Computed properties of VCoGe (P-43m)

VCoGe was modelled from VCoGe (F-43m) by rearranging the V and Ge atoms into a pattern of space group P-43m.

Method
r2SCAN: meta-GGA DFT (VASP), gave the structure
PBEsol: plane-wave DFT (VASP), relaxed for itself
PET-OMat-S: machine-learned potential, relaxed for itself
LAK: meta-GGA DFT (VASP), at the r2SCAN geometry

Computing times, on virtual CPUs of a shared AMD EPYC server
Method | k-points | One run
r2SCAN (VASP) | 6×6×6 | not given
r2SCAN (GPAW) | 6×6×6 | 7.7 min on 8 CPUs
PBEsol (VASP) | 6×6×6 | not given
LAK (VASP) | 6×6×6 | not given
TASK (VASP) | 6×6×6 | not given
PET-OMat-S | n/a | under 1 s on 1 CPU
One run is the wall time to compute the 12-atom cell from scratch, at fixed geometry with those k-points, plus any analysis of its bands, orbitals and charges, which differs between methods.

The properties listed below are for a state with no moment on Co. The density of states is a broadened average over interpolated bands, and can be 20% or more from the value at the Fermi level itself.

Structure
The crystal is cubic, P-43m (No. 215), with a = 5.534 Å. Its sites are V 3d (0, 0, 1/2), 1a (0, 0, 0); Ge 1b (1/2, 1/2, 1/2), 3c (0, 1/2, 1/2); Co 4e (0.234, 0.234, 0.766).

Stability
At 0 K, PET-OMat-S finds no imaginary vibration at the zone centre. In r2SCAN another ordering, of space group F-43m, lies 308 meV/atom lower.

Properties
Band gap (eV): r2SCAN gives 0.00, PBEsol gives 0.00, LAK gives 0.12
Formation energy (eV/atom): r2SCAN gives −0.088, PBEsol gives −0.168, PET-OMat-S gives −0.144
Volume per atom (Å³): r2SCAN gives 14.12, PBEsol gives 13.95, PET-OMat-S gives 14.56
Bulk modulus (GPa): PET-OMat-S gives 148
Density of states within 0.4 eV of E_F (states/eV per atom): r2SCAN gives 0.44, PBEsol gives 0.54

It has no band gap in r2SCAN.